Computed properties of InZnVF6 (P312)

The starting structure is a calculated one from the Alexandria database (agm005097251).

We optimised the atoms and lattice with plane-wave PBEsol in our DFT code, keeping the symmetry. For comparison we relaxed it with the machine-learned potential PET-OMat-S and r2SCAN (our DFT code).

Computing times, on virtual CPUs of a shared AMD EPYC server
Method | k-points | One run
PBEsol (our DFT code) | 5×5×4 | 41 s on 1 CPU
r2SCAN (our DFT code) | 5×5×4 | 31 s on 1 CPU
HSE06 (VASP) | 3×3×3 | not given
PET-OMat-S | n/a | under 1 s on 1 CPU
PBEsol+DMFT (w2dynamics) | 8×8×6 | not given
One run is the wall time to compute the 9-atom cell from scratch, at fixed geometry with those k-points, plus any analysis of its bands, orbitals and charges, which differs between methods. DMFT's k-points and times are for primitive cells, which can have fewer atoms, and one run covers its bands and all the iterations of its loop.

PBEsol often misses the gap of magnetic compounds like this one. Bulk InZnVF6 was computed with parallel spins. At its relaxed geometry under PBEsol, the lower of two antiparallel starts ends within 15 meV per magnetic atom, so the true order is left open. A review of the runs doubts the band gap from r2SCAN (our DFT code), as the run may have ended in a false, metastable or unconverged electronic or spin state. A review of the runs doubts the band gap from PBEsol (our DFT code) and r2SCAN (our DFT code), as the cell's symmetry or starting geometry may have kept it from a lower structure.

data_InZnVF6
_symmetry_space_group_name_H-M 'P312'
_symmetry_Int_Tables_number 149
_cell_length_a 5.348
_cell_length_b 5.348
_cell_length_c 5.793
_cell_angle_alpha 90
_cell_angle_beta 90
_cell_angle_gamma 120
loop_
_atom_site_label
_atom_site_fract_x
_atom_site_fract_y
_atom_site_fract_z
F1 0.3475 0.051 0.1855
V1 0.6667 0.3333 0
Zn1 0 0 0
In1 0.3333 0.6667 0.5

Property | PBEsol | PET-OMat-S | r2SCAN
Formation energy (eV/atom) | −2.356 | n/a | −2.664
Spin moment per atom (μB) | 0.22 | n/a | 0.22
Volume per atom (Å³) | 15.94 | 17.17 | 16.04
Bulk modulus (GPa) | n/a | 33 | n/a
Highest TO phonon at Γ (cm⁻¹) | 486 | 468 | 502

It has no band gap in PBEsol. The hybrid HSE06 in our DFT code has no result, as its electronic state failed the program's own checks. The hybrid HISS in our DFT code has no result, as its electronic state failed the program's own checks. Dynamical mean-field theory (PBEsol+DMFT in w2dynamics; U = 5.8 eV and J = 0.64 eV on V d; a static U of 12 eV on F p) describes the paramagnet at 600 K. Such results depend on U and J, and a gap is typically 0.6 eV off. The paramagnet is an insulator, whose states are 22% V d just below the gap and 95% just above. It has a gap of about 1.8 eV and unscreened d moments of up to 2.0 μB.

At 0 K, PBEsol finds it unstable, with imaginary vibration at the zone centre (down to 729i cm⁻¹).